CaPb9Co2 (P6/mmm)

CaPb9Co2 was built from CaMg9Co2 (P6/mmm; itself made from CaCo2Al9 by substitution) by replacing Mg by Pb.

How was it computed?
Structure relaxed by PBEsol in the program Quantum ESPRESSO. Also run on that structure: LDA (VASP). Relaxed separately: the machine-learned potential PET-OMat-S.

Computing times, on virtual CPUs of a shared server
Method | k-points | One run
PBEsol (Quantum ESPRESSO) | 4×4×8 | 4 min on 16 CPUs
LDA (VASP) | 4×4×8 | not given
PET-OMat-S | n/a | under 1 s on 1 CPU
One run is the wall time to compute the 12-atom cell from scratch, at fixed geometry with those k-points, plus any analysis of its bands, orbitals and charges, which differs between methods.

A machine-learned potential finds that this structure, once disturbed, distorts and gains at least 74 meV per atom. The density of states is a broadened average over interpolated bands, and can be 20% or more from the value at the Fermi level itself. The spins were started parallel, and another order may lie lower.

Where are the atoms?
The crystal is hexagonal (P6/mmm). Its primitive cell in extended XYZ format, in Å:
12
Lattice="7.9888 4.6124 0 -7.9888 4.6124 0 0 0 4.465" pbc="T T T"
Pb 3.994 2.306 0
Pb 0 4.612 0
Pb -3.994 2.306 0
Pb -1.667 2.887 2.233
Pb 4.655 4.612 2.233
Pb 1.667 2.887 2.233
Pb -1.667 6.338 2.233
Pb -4.655 4.612 2.233
Pb 1.667 6.338 2.233
Ca 0 0 0
Co -2.663 4.612 0
Co 2.663 4.612 0

What does the calculation predict?
Property | Method and value
Formation energy (eV/atom) | PBEsol gives 0.154, PET-OMat-S gives 0.147
Spin moment per atom (μB) | PBEsol gives 0.11, LDA gives 0.00
Volume per atom (Å³) | PBEsol gives 27.42, PET-OMat-S gives 29.36
Bulk modulus (GPa) | PET-OMat-S gives 41
Density of states within 0.4 eV of E_F (states/eV per atom) | PBEsol gives 0.73, LDA gives 0.73

It has no band gap in PBEsol.

What is known of its stability?
At 0 K, PET-OMat-S finds it unstable, with imaginary vibration at the zone centre (down to 38i cm⁻¹). In PBEsol it is unstable against its elements.